Crystal record: Hf2ZrTiCl16 (P1)

Hf2ZrTiCl16 was derived from ZrCl4 (P2/c) by making a 2 + 2 superlattice of Zr and Hf (001) planes, then replacing 50% of the Zr by Ti in an ordered pattern.

Structure relaxed by PBE+D3(BJ) in the program VASP. Also run on that structure: the hybrid HSE06 (VASP). Relaxed separately: the machine-learned potential SevenNet-0+D3(BJ).

Computing times, on virtual CPUs of a shared server
Method | k-points | One run
PBE+D3(BJ) (VASP) | 4×3×2 | not given
r2SCAN (Quantum ESPRESSO) | 4×3×2 | 8.5 min on 16 CPUs
HSE06 (VASP) | 2×2×1 | not given
SevenNet-0+D3(BJ) | n/a | under 1 s on 1 CPU
One run is the wall time to compute the 20-atom cell from scratch, at fixed geometry with those k-points, plus any analysis of its bands, orbitals and charges, which differs between methods.

The crystal is triclinic (P1). Its primitive cell in extended XYZ format, in Å:
20
Lattice="-1.2497 -0.0018 6.141 -0.0009 -7.3522 0.0021 11.8496 0.0036 -0.0262" pbc="T T T"
Cl -0.26 -4.652 1.64
Cl 5.11 -4.679 4.718
Cl 2.923 -0.809 0.092
Cl 8.247 -0.821 3.238
Cl 2.379 -6.572 2.951
Cl 7.726 -6.583 6.028
Cl 5.54 -2.693 1.448
Cl 10.744 -2.588 4.546
Cl 11.536 -0.818 1.323
Cl 5.044 -0.811 4.492
Cl 2.418 -2.693 3.135
Cl 9.046 -2.59 0.013
Cl 1.603 -4.65 5.996
Cl 8.192 -4.68 2.971
Cl 5.58 -6.568 1.653
Cl 10.814 -6.586 4.665
Hf 3.978 -1.213 2.289
Hf 6.656 -6.166 3.855
Ti 9.271 -1.198 5.356
Zr 1.292 -6.13 0.734

Band gap (eV): PBE+D3(BJ) gives 2.47, HSE06 gives 3.79
Formation energy (eV/atom): PBE+D3(BJ) gives −1.868, SevenNet-0+D3(BJ) gives −1.929
Volume per atom (Å³): PBE+D3(BJ) gives 26.74, SevenNet-0+D3(BJ) gives 26.06
Bulk modulus (GPa): SevenNet-0+D3(BJ) gives 12

In PBE+D3(BJ) the gap is direct in this ordered cell; the valence edge is mainly Cl p; the conduction edge is mainly Ti d.

At 0 K, SevenNet-0+D3(BJ) finds no imaginary vibration in a supercell of 80 atoms.